Computed properties of SrMg5Sn2O (Cm)

SrMg5Sn2O was modelled from Ca6Sn2O (P-3m1) by replacing Ca by Sr, then replacing 83.3% of the Sr by Mg in an ordered pattern.

The geometry is from PBEsol (our DFT code, 420 eV cutoff) under symmetry constraints. Values from the machine-learned potential SevenNet-l3i5 follow a separate relaxation.

Computing times, on virtual CPUs of a shared AMD EPYC server
Method | k-points | One run
PBEsol (our DFT code) | 6×6×6 | 78 s on 1 CPU
r2SCAN (our DFT code) | 6×6×6 | 87 s on 1 CPU
MS-PBEl (VASP) | 6×6×6 | not given
HSE06 (VASP) | 3×3×3 | not given
sX-LDA (VASP) | 3×3×3 | not given
SevenNet-l3i5 | n/a | under 1 s on 1 CPU
One run is the wall time to compute the 9-atom cell from scratch, at fixed geometry with those k-points, plus any analysis of its bands, orbitals and charges, which differs between methods.

The density of states is a broadened average over interpolated bands, and can be 20% or more from the value at the Fermi level itself.

The crystal is monoclinic (Cm). Its primitive cell in extended XYZ format, in Å:
9
Lattice="6.5617 -0.0934 -0.0895 -3.3617 5.6359 0.0895 -0.0735 0.0424 5.2083" pbc="T T T"
O -3.239 5.565 0.145
Mg -1.703 4.678 1.358
Mg 0.09 1.762 1.287
Mg 3.101 3.86 3.929
Mg 1.719 4.584 1.287
Mg 1.408 0.927 3.929
Sr 4.712 0.974 3.85
Sn -0.071 3.736 3.923
Sn 3.127 1.89 1.215

Formation energy (eV/atom): PBEsol gives −0.684, SevenNet-l3i5 gives −0.666
Volume per atom (Å³): PBEsol gives 21.21, SevenNet-l3i5 gives 21.46
Bulk modulus (GPa): PBEsol gives 47
Density of states within 0.4 eV of E_F (states/eV per atom): PBEsol gives 0.30
Shear modulus (GPa): PBEsol gives 10
Debye temperature from elasticity (K): PBEsol gives 193

It has no band gap in PBEsol.

At 0 K, PBEsol finds no imaginary vibration at the zone centre, though r2SCAN in our DFT code finds almost no stiffness against one strain. Its PBEsol energy of mixing from Sr6Sn2O and Mg6Sn2O in the P-3m1 structure is +42 meV/atom.